Relaxed structures: ZnSiP2

One point defect at a time was put into ZnSiP2: Zn vacancy; P-on-Zn antisite; Si-on-Zn antisite. The perfect cell has 32 atoms. Its lattice was held, and the atoms relaxed.

A neutral Zn vacancy in ZnSiP2 (I-42d), 32-atom cell, relaxed in LDA (GPAW):
{"group": "I-4", "cell": {"a": 7.502, "c": 20.77}, "sites": [["P", "8g", 0.0046, 0.2529, 0.0642], ["P", "8g", 0.0047, 0.7435, 0.8063], ["P", "8g", 0.006, 0.7561, 0.3129], ["P", "8g", 0.0077, 0.2569, 0.5625], ["Si", "4e", 0, 0, 0.25], ["Si", "4f", 0, 0.5, 0.0013], ["Si", "8g", 0.2433, 0.7492, 0.8723], ["Zn", "2a", 0, 0, 0], ["Zn", "2b", 0, 0, 0.5], ["Zn", "2c", 0, 0.5, 0.25], ["Zn", "8g", 0.2445, 0.2538, 0.8729]]}

A neutral P-on-Zn antisite in ZnSiP2 (I-42d), 32-atom cell, relaxed in LDA (GPAW):
{"group": "I-4", "cell": {"a": 7.502, "c": 20.77}, "sites": [["P", "2d", 0, 0.5, 0.75], ["P", "8g", 0.0042, 0.7629, 0.8122], ["P", "8g", 0.0057, 0.2544, 0.063], ["P", "8g", 0.0065, 0.2565, 0.5625], ["P", "8g", 0.0068, 0.7546, 0.3126], ["Si", "4e", 0, 0, 0.252], ["Si", "4f", 0, 0.5, 0.0002], ["Si", "8g", 0.2497, 0.2502, 0.6252], ["Zn", "2a", 0, 0, 0], ["Zn", "2b", 0, 0, 0.5], ["Zn", "2c", 0, 0.5, 0.25], ["Zn", "8g", 0.2475, 0.2485, 0.3752]]}

A neutral Si-on-Zn antisite in ZnSiP2 (I-42d), 32-atom cell, relaxed in LDA (GPAW):
{"group": "I-4", "cell": {"a": 7.502, "c": 20.77}, "sites": [["P", "8g", 0.004, 0.7537, 0.8101], ["P", "8g", 0.0048, 0.2579, 0.5613], ["P", "8g", 0.0066, 0.7552, 0.3129], ["P", "8g", 0.0067, 0.2517, 0.0646], ["Si", "2d", 0, 0.5, 0.75], ["Si", "4e", 0, 0, 0.2521], ["Si", "4f", 0, 0.5, 0.0027], ["Si", "8g", 0.2448, 0.2506, 0.6254], ["Zn", "2a", 0, 0, 0], ["Zn", "2b", 0, 0, 0.5], ["Zn", "2c", 0, 0.5, 0.25], ["Zn", "8g", 0.2471, 0.7507, 0.6253]]}
